Relaxed structures: Cd5ZnS2Se4

In Cd5ZnS2Se4, one Se atom in 12 (site 3 of 4) was replaced by As or Sb. All runs used one cell of 36 atoms, in which the atoms and the lattice relaxed.

Cd5ZnS2Se4 (Cm), relaxed in HSE06:
{"group": "Cm", "cell": {"a": 15.646, "b": 4.227, "c": 10.081, "beta": 105.37}, "sites": [["Cd", "2a", 0.1088, 0, 0.2184], ["Cd", "2a", 0.2192, 0.5, 0.952], ["Cd", "2a", 0.2776, 0.5, 0.5575], ["Cd", "2a", 0.3905, 0, 0.2709], ["Cd", "2a", 0.4492, 0, 0.8907], ["S", "2a", 0.0156, 0.5, 0.1499], ["S", "2a", 0.2355, 0, 0.1007], ["Se", "2a", 0.0697, 0.5, 0.749], ["Se", "2a", 0.174, 0, 0.4886], ["Se", "2a", 0.3474, 0.5, 0.8256], ["Se", "2a", 0.4091, 0.5, 0.4357], ["Zn", "2a", 0.0552, 0, 0.6094]]}

As substituting for Se (site 3 of 4) in Cd5ZnS2Se4 (Cm), 1 in 12, relaxed in r2SCAN:
36
Lattice="7.8523 -6.2556 -0.0075 -7.8523 -6.2556 0.0075 2.6823 0 -9.736" pbc="T T T"
Cd 6.986 -8.341 -9.285
Cd 6.969 -4.172 -9.257
Cd -0.883 -6.254 -9.25
Cd 3.183 -10.417 -8.661
Cd 3.183 -6.264 -8.661
Cd 3.174 -2.085 -8.675
Se 4.655 -8.341 -8.033
Se -3.228 -6.254 -8.025
Se 4.624 -4.172 -8.032
Se 0.93 -10.428 -7.299
Se 0.93 -6.254 -7.299
Se 0.91 -2.085 -7.286
Zn 0.731 -8.341 -5.902
Zn 8.608 -6.245 -5.945
Zn 0.756 -4.181 -5.937
Cd 5.004 -8.341 -5.426
Cd -2.907 -6.352 -5.408
Cd 4.945 -4.074 -5.415
Se 6.434 -6.211 -4.773
Se -1.419 -4.215 -4.766
As -1.366 -8.341 -4.748
Se 2.625 -8.341 -4.28
Se 2.56 -4.177 -4.255
Se -5.293 -6.249 -4.248
Cd 2.439 -10.407 -2.63
Cd 2.439 -6.275 -2.63
Cd 2.442 -2.085 -2.62
Cd -1.156 -8.341 -2.179
Cd 6.737 -6.236 -2.143
Cd -1.116 -4.19 -2.135
S 0.153 -2.085 -1.457
S 0.175 -10.415 -1.435
S 0.175 -6.267 -1.435
S -3.438 -8.341 -0.974
S 4.434 -6.249 -1.008
S -3.418 -4.177 -1.001

As substituting for Se (site 3 of 4) in Cd5ZnS2Se4 (Cm), 1 in 12, relaxed in PBEsol:
36
Lattice="7.7842 -6.2041 -0.0131 -7.7842 -6.2041 0.0131 2.6661 0 -9.6549" pbc="T T T"
Cd 6.93 -8.272 -9.215
Cd -0.871 -6.202 -9.175
Cd 6.913 -4.138 -9.188
Cd 3.162 -10.334 -8.594
Cd 3.162 -6.21 -8.594
Cd 3.156 -2.068 -8.605
Se 4.62 -8.272 -7.967
Se 4.593 -4.138 -7.963
Se -3.191 -6.202 -7.95
Se 0.928 -10.341 -7.243
Se 0.928 -6.203 -7.243
Se 0.91 -2.068 -7.231
Zn 0.731 -8.272 -5.863
Zn 8.536 -6.195 -5.902
Zn 0.752 -4.146 -5.889
Cd 4.961 -8.272 -5.379
Cd -2.878 -6.296 -5.351
Cd 4.906 -4.044 -5.365
As -1.352 -8.272 -4.704
Se 6.379 -6.162 -4.734
Se -1.406 -4.178 -4.721
Se 2.603 -8.272 -4.243
Se -5.242 -6.197 -4.204
Se 2.542 -4.144 -4.217
Cd 2.419 -10.32 -2.605
Cd 2.419 -6.224 -2.605
Cd 2.424 -2.068 -2.597
Cd -1.147 -8.272 -2.155
Cd 6.68 -6.187 -2.127
Cd -1.104 -4.153 -2.113
S 0.174 -10.329 -1.427
S 0.174 -6.216 -1.427
S 0.156 -2.068 -1.445
S -3.406 -8.272 -0.963
S 4.397 -6.198 -1.003
S -3.387 -4.142 -0.99

As substituting for Se (site 3 of 4) in Cd5ZnS2Se4 (Cm), 1 in 12, relaxed in HSE06:
36
Lattice="7.8672 -6.2564 0.0046 -7.8672 -6.2564 -0.0046 2.6723 0 -9.786" pbc="T T T"
Cd 6.97 -8.342 -9.323
Cd -0.906 -6.259 -9.304
Cd 6.961 -4.168 -9.299
Cd 3.186 -10.414 -8.712
Cd 3.186 -6.27 -8.712
Cd 3.156 -2.085 -8.737
Se -3.256 -6.262 -8.079
Se 4.611 -4.165 -8.074
Se 4.651 -8.342 -8.043
Se 0.92 -10.429 -7.357
Se 0.92 -6.255 -7.357
Se 0.892 -2.085 -7.338
Zn 8.616 -6.242 -5.966
Zn 0.749 -4.185 -5.971
Zn 0.745 -8.342 -5.949
Cd -2.947 -6.36 -5.469
Cd 4.92 -4.067 -5.465
Cd 5.021 -8.342 -5.434
As -1.362 -8.342 -4.755
Se 6.432 -6.183 -4.773
Se -1.435 -4.245 -4.778
Se 2.635 -8.342 -4.292
Se -5.309 -6.255 -4.274
Se 2.558 -4.172 -4.27
Cd 2.45 -10.409 -2.641
Cd 2.45 -6.275 -2.641
Cd 2.448 -2.085 -2.623
Cd -1.146 -8.342 -2.183
Cd 6.743 -6.229 -2.132
Cd -1.124 -4.198 -2.137
S 0.147 -2.085 -1.473
S 0.187 -10.418 -1.437
S 0.187 -6.265 -1.437
S -3.446 -8.342 -0.986
S 4.436 -6.25 -1.001
S -3.431 -4.177 -1.006

Sb substituting for Se (site 3 of 4) in Cd5ZnS2Se4 (Cm), 1 in 12, relaxed in r2SCAN:
36
Lattice="7.9003 -6.2337 0.001 -7.9003 -6.2337 -0.001 2.6881 0 -9.8208" pbc="T T T"
Cd 7.022 -8.312 -9.362
Cd -0.893 -6.223 -9.315
Cd 7.008 -4.167 -9.314
Cd 3.153 -2.078 -8.774
Cd 3.231 -10.376 -8.746
Cd 3.231 -6.247 -8.746
Se 4.705 -8.312 -8.069
Se -3.259 -6.246 -8.129
Se 4.641 -4.143 -8.128
Se 0.964 -10.407 -7.4
Se 0.964 -6.216 -7.4
Se 0.897 -2.078 -7.352
Zn 0.872 -8.312 -6.028
Zn 8.636 -6.213 -5.997
Zn 0.735 -4.177 -5.998
Cd 5.097 -8.312 -5.456
Cd -3.079 -6.258 -5.515
Cd 4.821 -4.132 -5.514
Sb -1.364 -8.312 -4.775
Se 6.467 -6.141 -4.798
Se -1.434 -4.248 -4.799
Se 2.702 -8.312 -4.332
Se -5.398 -6.22 -4.273
Se 2.503 -4.169 -4.273
Cd 2.455 -10.347 -2.645
Cd 2.455 -6.277 -2.645
Cd 2.456 -2.078 -2.618
Cd -1.128 -4.189 -2.15
Cd -1.164 -8.312 -2.068
Cd 6.773 -6.2 -2.149
S 0.142 -2.078 -1.479
S 0.206 -10.39 -1.423
S 0.206 -6.234 -1.423
S -3.489 -8.312 -0.952
S 4.461 -6.226 -1.02
S -3.439 -4.164 -1.021

Sb substituting for Se (site 3 of 4) in Cd5ZnS2Se4 (Cm), 1 in 12, relaxed in PBEsol:
36
Lattice="7.8353 -6.1769 -0.0019 -7.8353 -6.1769 0.0019 2.6696 0 -9.7399" pbc="T T T"
Cd 6.961 -8.236 -9.29
Cd -0.885 -6.166 -9.244
Cd 6.951 -4.129 -9.246
Cd 3.211 -10.285 -8.677
Cd 3.211 -6.187 -8.677
Cd 3.128 -2.059 -8.704
Se -3.224 -6.193 -8.054
Se 4.611 -4.102 -8.056
Se 4.67 -8.236 -7.996
Se 0.959 -10.312 -7.349
Se 0.959 -6.16 -7.349
Se 0.89 -2.059 -7.299
Zn 0.876 -8.236 -5.99
Zn 8.564 -6.156 -5.954
Zn 0.728 -4.139 -5.952
Cd -3.052 -6.21 -5.46
Cd 4.784 -4.085 -5.462
Cd 5.062 -8.236 -5.403
Se 6.413 -6.078 -4.756
Se -1.422 -4.217 -4.754
Sb -1.34 -8.236 -4.732
Se 2.683 -8.236 -4.296
Se -5.352 -6.163 -4.234
Se 2.483 -4.132 -4.236
Cd 2.434 -10.252 -2.621
Cd 2.434 -6.22 -2.621
Cd 2.435 -2.059 -2.597
Cd 6.716 -6.145 -2.13
Cd -1.119 -4.15 -2.128
Cd -1.155 -8.236 -2.043
S 0.143 -2.059 -1.467
S 0.204 -10.294 -1.412
S 0.204 -6.177 -1.412
S 4.423 -6.17 -1.014
S -3.412 -4.125 -1.012
S -3.46 -8.236 -0.949

Sb substituting for Se (site 3 of 4) in Cd5ZnS2Se4 (Cm), 1 in 12, relaxed in HSE06:
36
Lattice="7.9064 -6.2772 -0.004 -7.9064 -6.2772 0.004 2.6964 0 -9.8247" pbc="T T T"
Cd 7.018 -8.37 -9.367
Cd -0.895 -6.268 -9.321
Cd 7.011 -4.194 -9.325
Cd 3.245 -10.454 -8.761
Cd 3.245 -6.285 -8.761
Cd 3.168 -2.092 -8.78
Se 4.696 -8.37 -8.078
Se -3.264 -6.291 -8.127
Se 4.642 -4.171 -8.131
Se 0.973 -10.48 -7.412
Se 0.973 -6.259 -7.412
Se 0.904 -2.092 -7.366
Zn 0.893 -8.37 -6.036
Zn 8.649 -6.257 -6.006
Zn 0.742 -4.205 -6.003
Cd 5.103 -8.37 -5.463
Cd -3.07 -6.284 -5.511
Cd 4.837 -4.178 -5.515
Sb -1.362 -8.37 -4.78
Se 6.469 -6.193 -4.798
Se -1.437 -4.269 -4.794
Se 2.714 -8.37 -4.313
Se -5.386 -6.267 -4.26
Se 2.52 -4.195 -4.264
Cd 2.462 -10.426 -2.649
Cd 2.462 -6.313 -2.649
Cd 2.46 -2.092 -2.624
Cd -1.163 -8.37 -2.062
Cd 6.775 -6.249 -2.146
Cd -1.131 -4.213 -2.142
S 0.143 -2.092 -1.482
S 0.2 -10.464 -1.436
S 0.2 -6.275 -1.436
S 4.461 -6.27 -1.009
S -3.445 -4.192 -1.005
S -3.491 -8.37 -0.945
